Hexagonal Li6NiPb2 from first principles

Li6NiPb2 was modelled from Li6CoBi2 (P-62m; itself made from Hf6CoBi2 by substitution) by replacing Bi by Pb, then replacing Co by Ni.

How was it computed?
VASP relaxed the cell in PBEsol, with PBE PAW potentials (Li_sv, Ni, Pb_d), a 520 eV cutoff, Gaussian smearing of 0.1 eV. A copy was also relaxed with the machine-learned potential MACE-MPA-0.

Computing times, on virtual CPUs of a shared server
Method | k-points | Work | Runs | Total CPU time
PBEsol (VASP) | 4×4×10 | 4 cells of 9 atoms, relaxed | 40 | 1.9 h
MACE-MPA-0 | n/a | 4 cells of 9 atoms, relaxed, some with phonons and elastic constants | 96 | 0.7 min
This crystal was computed as one of a series. A total includes any relaxation, mostly from another method's geometry, and further runs for band edges, spin states, other properties or references, whose cells and meshes can differ.

A machine-learned potential finds that this structure, once disturbed, distorts and gains at least 13 meV per atom. The properties listed below are for a state with no moment on Ni.

Where are the atoms?
The crystal is hexagonal (P-62m). Its primitive cell in POSCAR format:
Li6NiPb2
1.0
7.6917 0 0
-3.8459 6.6612 0
0 0 3.1536
Li Ni Pb
6 1 2
Direct
0.6386 0 0.5
0.3614 0.3614 0.5
0 0.6386 0.5
0.2602 0 0
0.7398 0.7398 0
0 0.2602 0
0 0 0.5
0.3333 0.6667 0
0.6667 0.3333 0

What does the calculation predict?
Formation energy (eV/atom): PBEsol gives −0.100, MACE-MPA-0 gives −0.107
Volume per atom (Å³): PBEsol gives 17.95, MACE-MPA-0 gives 18.72
Bulk modulus (GPa): MACE-MPA-0 gives 28

It has no band gap in PBEsol, and the states at the Fermi level are mainly Pb p and Ni d.

What is known of its stability?
At 0 K, MACE-MPA-0 finds it unstable, with imaginary vibration in a supercell of 36 atoms (down to 109i cm⁻¹).